Relaxed structures: SrCN2

In SrCN2, one N atom in 16 was replaced by Ge or As. All runs used one cell of 32 atoms, in which the atoms and the lattice relaxed.

Ge substituting for N in SrCN2 (R-3m), 1 in 16, spin-polarized, relaxed in r2SCAN:
{"group": "R3m", "cell": {"a": 8.119, "c": 30.373}, "sites": [["C", "3a", 0, 0, 0.248], ["C", "3a", 0, 0, 0.7797], ["C", "9b", 0.0014, 0.5007, 0.7471], ["C", "9b", 0.0107, 0.5053, 0.2482], ["Ge", "3a", 0, 0, 0.7205], ["N", "3a", 0, 0, 0.2077], ["N", "3a", 0, 0, 0.2883], ["N", "3a", 0, 0, 0.8193], ["N", "9b", 0.0094, 0.5047, 0.7877], ["N", "9b", 0.0214, 0.5107, 0.2078], ["N", "9b", 0.1671, 0.3343, 0.6222], ["N", "9b", 0.1701, 0.3401, 0.0399], ["Sr", "3a", 0, 0, 0.494], ["Sr", "3a", 0, 0, 0.9997], ["Sr", "9b", 0.0137, 0.5068, 0.9943], ["Sr", "9b", 0.1739, 0.3477, 0.8338]]}

Ge substituting for N in SrCN2 (R-3m), 1 in 16, spin-polarized, relaxed in PBEsol:
{"group": "R3m", "cell": {"a": 8.049, "c": 30.257}, "sites": [["C", "3a", 0, 0, 0.2521], ["C", "3a", 0, 0, 0.7205], ["C", "9b", 0.1673, 0.3345, 0.0862], ["C", "9b", 0.1719, 0.3438, 0.5851], ["Ge", "3a", 0, 0, 0.78], ["N", "3a", 0, 0, 0.2114], ["N", "3a", 0, 0, 0.2927], ["N", "3a", 0, 0, 0.6805], ["N", "9b", 0.0007, 0.5004, 0.2107], ["N", "9b", 0.0066, 0.5033, 0.7937], ["N", "9b", 0.1711, 0.3422, 0.0453], ["N", "9b", 0.1771, 0.3541, 0.6258], ["Sr", "3a", 0, 0, 0.0057], ["Sr", "3a", 0, 0, 0.5004], ["Sr", "9b", 0.0141, 0.5071, 0.9997], ["Sr", "9b", 0.1736, 0.3472, 0.839]]}

As substituting for N in SrCN2 (R-3m), 1 in 16, relaxed in r2SCAN:
{"group": "R3m", "cell": {"a": 8.109, "c": 30.392}, "sites": [["As", "3a", 0, 0, 0.2171], ["C", "3a", 0, 0, 0.2744], ["C", "3a", 0, 0, 0.7477], ["C", "9b", 0, 0.5, 0.2476], ["C", "9b", 0.0081, 0.504, 0.7487], ["N", "3a", 0, 0, 0.3139], ["N", "3a", 0, 0, 0.7074], ["N", "3a", 0, 0, 0.788], ["N", "9b", 0.0074, 0.5037, 0.2882], ["N", "9b", 0.0165, 0.5082, 0.7083], ["N", "9b", 0.1672, 0.3344, 0.1227], ["N", "9b", 0.1703, 0.3406, 0.5405], ["Sr", "3a", 0, 0, 0.5005], ["Sr", "3a", 0, 0, 0.9953], ["Sr", "9b", 0.0155, 0.5077, 0.4951], ["Sr", "9b", 0.1725, 0.345, 0.3342]]}

As substituting for N in SrCN2 (R-3m), 1 in 16, relaxed in PBEsol:
{"group": "R3m", "cell": {"a": 8.04, "c": 30.275}, "sites": [["As", "3a", 0, 0, 0.2164], ["C", "3a", 0, 0, 0.2741], ["C", "3a", 0, 0, 0.7477], ["C", "9b", 0.0079, 0.504, 0.7488], ["C", "9b", 0.1667, 0.3335, 0.581], ["N", "3a", 0, 0, 0.314], ["N", "3a", 0, 0, 0.7071], ["N", "3a", 0, 0, 0.7883], ["N", "9b", 0.007, 0.5035, 0.2886], ["N", "9b", 0.0159, 0.508, 0.708], ["N", "9b", 0.1671, 0.3342, 0.1231], ["N", "9b", 0.1702, 0.3405, 0.5402], ["Sr", "3a", 0, 0, 0.5005], ["Sr", "3a", 0, 0, 0.9955], ["Sr", "9b", 0.0158, 0.5079, 0.495], ["Sr", "9b", 0.1724, 0.3447, 0.3341]]}
